Relaxed structures: InAlS3

In InAlS3, one In atom in 6 was replaced by Zn, Ge or Sn. All runs used one cell of 30 atoms, in which the atoms and the lattice relaxed.

Zn substituting for In in InAlS3 (R32), 1 in 6, spin-polarized, relaxed in PBE (VASP):
30
Lattice="-6.3533 0 0 3.1767 -5.5022 0 0 0 17.0233" pbc="T T T"
Al -3.177 -1.834 1.081
In 0 0 1.606
S -2.3 -3.391 2.825
S -4.964 -1.815 2.825
S -2.267 -0.296 2.825
In 0 -3.668 3.891
Al -3.177 -1.834 4.55
S -1.034 -5.457 5.674
S 2.066 -3.669 5.674
S -1.033 -1.878 5.674
Al 0 0 6.797
In 0 -3.668 7.433
S -2.288 -3.96 8.531
S -5.462 -1.541 8.531
S -1.78 -0.002 8.531
In -3.177 -1.834 9.657
Al 0 0 10.277
S -4.208 -3.622 11.389
S -1.112 -1.833 11.389
S -4.21 -0.047 11.389
Al 0 -3.668 12.535
In -3.177 -1.834 13.211
S 0.967 -5.199 14.223
S -1.809 -3.741 14.223
S 0.842 -2.065 14.223
Zn 0 0 15.117
Al 0 -3.668 15.908
S -4.181 -3.693 16.966
S -1.065 -1.774 16.966
S -4.284 -0.035 16.966

Ge substituting for In in InAlS3 (R32), 1 in 6, spin-polarized, relaxed in PBE (VASP):
30
Lattice="-6.3644 0 0 3.1822 -5.5118 0 0 0 17.0731" pbc="T T T"
Al -3.182 -1.837 1.097
In 0 0 1.722
S -2.287 -3.381 2.826
S -4.967 -1.84 2.826
S -2.293 -0.29 2.826
In 0 -3.675 3.931
Al -3.182 -1.837 4.563
S -1.035 -5.469 5.685
S 2.072 -3.674 5.685
S -1.036 -1.881 5.685
Al 0 0 6.806
In 0 -3.675 7.448
S -2.291 -3.968 8.542
S 0.891 -1.543 8.542
S -1.782 0 8.542
In -3.182 -1.837 9.64
Al 0 0 10.279
S -4.215 -3.624 11.399
S -1.118 -1.838 11.399
S -4.213 -0.05 11.399
Al 0 -3.675 12.501
In -3.182 -1.837 13.184
S 0.943 -5.202 14.251
S -1.795 -3.728 14.251
S 0.852 -2.093 14.251
Ge 0 0 15.36
Al 0 -3.675 15.946
S -4.203 -3.72 17.041
S -1.041 -1.779 17.041
S -4.303 -0.012 17.041

Sn substituting for In in InAlS3 (R32), 1 in 6, spin-polarized, relaxed in PBE (VASP):
30
Lattice="-6.4066 0 0 3.2033 -5.5483 0 0 0 17.1371" pbc="T T T"
S -1.093 -5.545 0.031
S 2.145 -3.722 0.031
S -1.052 -1.83 0.031
Al -3.203 -1.849 1.153
In 0 0 1.769
S -2.313 -3.406 2.872
S -4.997 -1.842 2.872
S -2.3 -0.3 2.872
In 0 -3.699 3.951
Al -3.203 -1.849 4.609
S -1.04 -5.5 5.713
S 2.08 -3.699 5.713
S -1.04 -1.898 5.713
Al 0 0 6.824
In 0 -3.699 7.475
S -2.309 -3.995 8.558
S -5.509 -1.551 8.558
S -1.792 -0.002 8.558
In -3.203 -1.849 9.644
Al 0 0 10.288
S -4.244 -3.658 11.406
S -1.116 -1.846 11.406
S -4.249 -0.044 11.406
Al 0 -3.699 12.523
In -3.203 -1.849 13.152
S 0.832 -5.248 14.27
S -1.758 -3.645 14.27
S 0.926 -2.204 14.27
Sn 0 0 15.372
Al 0 -3.699 16.037
